Relaxed structures from a DFT study of interstitial C in GaSb (F-43m)

They can include metastable forms and reference structures, such as a clean host or a free molecule. Learned potentials proposed many of the starting structures, and made any amorphous part.

A periodic cell (CGa27Sb27), relaxed in DD-RSH-CAM:
55
Lattice="9.157 0 -9.157 0 9.157 -9.157 9.157 9.157 0" pbc="T T T"
Sb 16.489 17.03 -16.853
Sb 13.927 13.888 -16.707
Sb 11.222 10.941 -16.623
Ga 9.081 6.311 -15.363
Ga 15.36 12.24 -15.19
Ga 12.093 15.123 -15.214
Sb 10.402 13.422 -14.094
Sb 7.619 10.576 -13.853
Sb 10.719 7.691 -13.788
Sb 16.907 13.771 -13.672
Sb 13.597 16.679 -13.681
Sb 13.89 10.75 -13.572
Ga 12.087 12.308 -12.354
Ga 9.279 15.101 -12.367
Ga 6.127 6.107 -12.209
Ga 3.104 9.191 -12.172
Ga 9.171 9.158 -12.228
Ga 9.166 2.961 -11.996
Sb 13.649 13.766 -10.777
Sb 10.763 16.694 -10.793
Sb 7.68 7.604 -10.682
Sb 13.634 7.629 -10.708
Sb 4.73 10.693 -10.721
Sb 10.673 10.734 -10.731
Sb 7.686 13.751 -10.75
Sb 10.757 4.571 -10.632
Sb 16.625 10.606 -10.384
Ga 12.149 9.193 -9.159
Ga 9.162 12.228 -9.166
Ga 3.398 12.4 -9.21
Ga 3.12 6.138 -9.142
Ga 9.189 6.072 -9.127
Ga 6.201 9.153 -9.143
Ga 0.869 9.278 -9.055
Ga 15.084 12.359 -9.136
C 8.176 0.516 -8.521
Sb 10.62 13.852 -7.66
Sb 7.709 4.468 -7.617
Sb 4.708 7.597 -7.614
Sb 10.697 7.622 -7.604
Sb 7.679 10.705 -7.596
Sb 13.598 10.767 -7.603
Ga 8.584 1.984 -7.106
Ga 6.181 6.014 -6.077
Ga 9.162 9.13 -6.073
Ga 12.049 12.273 -6.081
Ga 3.326 9.143 -5.97
Ga 14.962 9.156 -5.989
Sb 4.56 4.551 -4.603
Sb 7.673 7.58 -4.54
Sb 10.639 10.673 -4.501
Ga 6.196 3.059 -3.159
Ga 3.008 6.082 -3.117
Ga 6.166 9.064 -2.961
Ga 6.142 6.158 -0.138

A periodic cell (CGa27Sb27, charge -1, atomic moments summing to 0.5 μB), relaxed in r2SCAN+rVV10:
55
Lattice="9.157 0 -9.157 0 9.157 -9.157 9.157 9.157 0" pbc="T T T"
Ga 12.296 12.342 -18.234
Sb 16.996 16.981 -16.985
Sb 10.753 10.828 -16.71
Sb 13.835 13.884 -16.744
Ga 15.264 18.113 -15.265
Ga 15.277 12.239 -15.244
Ga 12.25 15.329 -15.202
Sb 7.57 10.63 -13.768
Sb 10.733 13.689 -13.79
Sb 16.766 13.898 -13.816
Sb 10.682 7.634 -13.743
Sb 13.761 10.665 -13.746
Sb 13.581 16.919 -13.557
Ga 9.112 3.211 -12.277
Ga 9.133 15.046 -12.264
Ga 12.228 6.133 -12.196
Ga 6.071 6.184 -12.223
Ga 9.153 9.176 -12.222
Ga 6.05 12.125 -12.226
Ga 12.226 12.177 -12.211
Sb 16.722 10.849 -10.762
Sb 10.7 4.611 -10.665
Sb 13.768 7.636 -10.652
Sb 7.631 7.66 -10.667
Sb 10.686 10.675 -10.674
Sb 7.557 13.609 -10.725
Sb 13.817 13.681 -10.726
Sb 4.557 10.729 -10.618
C 10.694 17.925 -10.637
Sb 10.155 15.979 -10.083
Ga 6.256 15.316 -9.158
Ga 6.084 3.052 -9.092
Ga 9.174 6.134 -9.14
Ga 6.088 9.166 -9.137
Ga 12.229 9.175 -9.138
Ga 9.156 12.198 -9.137
Ga 12.323 15.014 -9.084
Sb 7.633 4.605 -7.614
Sb 4.551 7.6 -7.648
Sb 10.693 7.658 -7.597
Sb 13.774 10.634 -7.562
Sb 7.628 10.676 -7.597
Sb 10.737 13.607 -7.527
Ga 9.185 15.333 -6.233
Ga 9.108 3.05 -6.065
Ga 6.114 6.131 -6.076
Ga 3.049 9.152 -6.117
Ga 9.168 9.173 -6.051
Ga 3.087 2.965 -6.028
Sb 4.583 4.583 -4.565
Sb 7.684 7.601 -4.517
Sb 10.644 10.734 -4.519
Ga 6.128 9.146 -3.037
Ga 2.832 0.122 -2.801
Ga 0.259 0.466 -0.272
